Relaxed structures: SnSiO4

In SnSiO4, one Sn atom in 4 was replaced by Ga, In or Bi. All runs used one cell of 24 atoms, in which the atoms and the lattice relaxed.

Ga substituting for Sn in SnSiO4 (P-421m), 1 in 4, relaxed in r2SCAN (VASP):
24
Lattice="-4.4282 4.4282 0 -4.4376 -4.4376 0 4.4329 0.0047 5.8749" pbc="T T T"
Ga -4.435 -2.221 0.78
Sn -4.431 2.212 0.784
O -3.056 -3.6 0.915
O -5.814 -0.842 0.915
O -1.406 -0.813 0.913
O -3.027 0.808 0.913
Si -6.649 -0.007 2.23
O -3.534 -1.32 2.321
Si -2.216 -0.002 2.255
O -0.899 1.316 2.321
O -5.338 1.304 2.383
O -3.523 3.12 2.383
O -1.312 -0.907 3.512
O -3.121 0.902 3.512
O 1.308 0.911 3.495
O -1.303 3.522 3.495
Si 0.002 2.216 3.551
Si -0.002 -2.216 3.67
O -3.63 -1.415 4.948
O -0.803 1.411 4.948
O -0.803 -3.017 5.017
O 0.799 -1.416 5.017
Sn -2.216 -0.002 5.125
Sn 2.216 0.002 5.095

Ga substituting for Sn in SnSiO4 (P-421m), 1 in 4, relaxed in PBEsol (VASP):
24
Lattice="-4.4365 4.4365 0 -4.4449 -4.4449 0 4.4407 0.0042 5.8902" pbc="T T T"
Ga -4.443 -2.225 0.782
Sn -4.439 2.216 0.785
O -3.062 -3.605 0.917
O -5.823 -0.844 0.917
O -1.409 -0.813 0.915
O -3.032 0.809 0.915
Si -6.661 -0.006 2.236
O -3.541 -1.322 2.324
Si -2.22 -0.002 2.264
O -0.9 1.318 2.324
O -5.348 1.307 2.391
O -3.529 3.125 2.391
O -1.314 -0.908 3.521
O -3.127 0.904 3.521
O 1.31 0.912 3.502
O -1.306 3.528 3.502
Si 0.002 2.22 3.559
Si -0.002 -2.22 3.679
O -0.803 -3.021 5.034
O -3.637 -1.418 4.96
O 0.799 -1.42 5.034
O -0.804 1.414 4.96
Sn -2.22 -0.002 5.14
Sn 2.22 0.002 5.108

In substituting for Sn in SnSiO4 (P-421m), 1 in 4, spin-polarized, relaxed in r2SCAN (VASP):
24
Lattice="-4.4958 4.4958 0 -4.4516 -4.4516 0 4.4737 -0.0221 5.9665" pbc="T T T"
In -4.463 -2.215 0.781
Sn -4.485 2.259 0.803
O -3.019 -3.658 0.934
O -5.906 -0.771 0.934
O -1.424 -0.802 0.925
O -3.05 0.824 0.925
Si -6.711 0.033 2.269
Si -2.237 0.011 2.314
O -5.387 1.357 2.396
O -3.583 3.161 2.396
O -3.529 -1.281 2.476
O -0.945 1.303 2.476
O 1.314 0.912 3.545
O -1.336 3.562 3.545
O -1.322 -0.903 3.569
O -3.151 0.925 3.569
Si 0.011 -2.237 3.668
Si -0.011 2.237 3.667
O -0.811 -3.059 4.97
O 0.833 -1.415 4.97
O -3.657 -1.409 5.056
O -0.817 1.431 5.056
Sn -2.237 0.011 5.196
Sn 2.237 -0.011 5.157

In substituting for Sn in SnSiO4 (P-421m), 1 in 4, spin-polarized, relaxed in PBEsol (VASP) (doubtful):
24
Lattice="-4.5039 4.5039 0 -4.4595 -4.4595 0 4.4817 -0.0222 5.9783" pbc="T T T"
In -4.471 -2.219 0.788
Sn -4.493 2.263 0.8
O -3.025 -3.665 0.936
O -5.917 -0.773 0.936
O -1.426 -0.803 0.927
O -3.055 0.825 0.927
Si -6.723 0.033 2.276
Si -2.241 0.011 2.322
O -5.397 1.359 2.403
O -3.588 3.167 2.403
O -3.536 -1.284 2.476
O -0.946 1.306 2.476
O -1.32 -0.91 3.579
O -3.162 0.932 3.579
O 1.32 0.91 3.55
O -1.342 3.571 3.55
Si 0.011 -2.241 3.678
Si -0.011 2.241 3.662
O -0.811 -3.063 4.987
O 0.833 -1.419 4.987
O -3.665 -1.413 5.061
O -0.817 1.435 5.061
Sn -2.241 0.011 5.205
Sn 2.241 -0.011 5.17

Bi substituting for Sn in SnSiO4 (P-421m), 1 in 4, relaxed in r2SCAN (VASP):
24
Lattice="-4.5305 4.5305 0 -4.4732 -4.4732 0 4.5019 -0.0286 6.0257" pbc="T T T"
Bi -4.488 -2.222 0.812
Sn -4.516 2.28 0.813
O -1.437 -0.8 0.928
O -5.98 -0.729 0.938
O -7.525 0.815 0.938
O -3.065 0.829 0.928
Si -6.753 0.043 2.36
Si -2.251 0.014 2.356
O -5.421 1.375 2.401
O -3.612 3.184 2.401
O -3.553 -1.288 2.527
O -0.949 1.317 2.527
O -1.33 -0.907 3.605
O -3.172 0.935 3.605
O 1.331 0.905 3.604
O -1.36 3.597 3.604
Si 0.014 -2.251 3.656
Si -0.014 2.251 3.735
O -0.816 -3.081 4.969
O 0.845 -1.421 4.969
O -3.679 -1.413 5.119
O -0.823 1.442 5.119
Sn -2.251 0.014 5.19
Sn 2.251 -0.014 5.207

Bi substituting for Sn in SnSiO4 (P-421m), 1 in 4, relaxed in PBEsol (VASP):
24
Lattice="-4.5383 4.5383 0 -4.4818 -4.4818 0 4.51 -0.0283 6.0392" pbc="T T T"
Bi -4.496 -2.227 0.812
Sn -4.524 2.283 0.814
O -1.44 -0.8 0.931
O -5.991 -0.731 0.939
O -7.539 0.816 0.939
O -3.07 0.829 0.931
Si -6.765 0.042 2.366
Si -2.255 0.014 2.36
O -5.431 1.377 2.407
O -3.618 3.19 2.407
O -3.56 -1.291 2.531
O -0.95 1.319 2.531
O -1.332 -0.909 3.612
O -3.178 0.937 3.612
O 1.333 0.907 3.611
O -1.362 3.603 3.611
Si 0.014 -2.255 3.664
Si -0.014 2.255 3.741
O -0.817 -3.086 4.985
O 0.845 -1.424 4.985
O -3.686 -1.417 5.13
O -0.824 1.446 5.13
Sn -2.255 0.014 5.201
Sn 2.255 -0.014 5.22
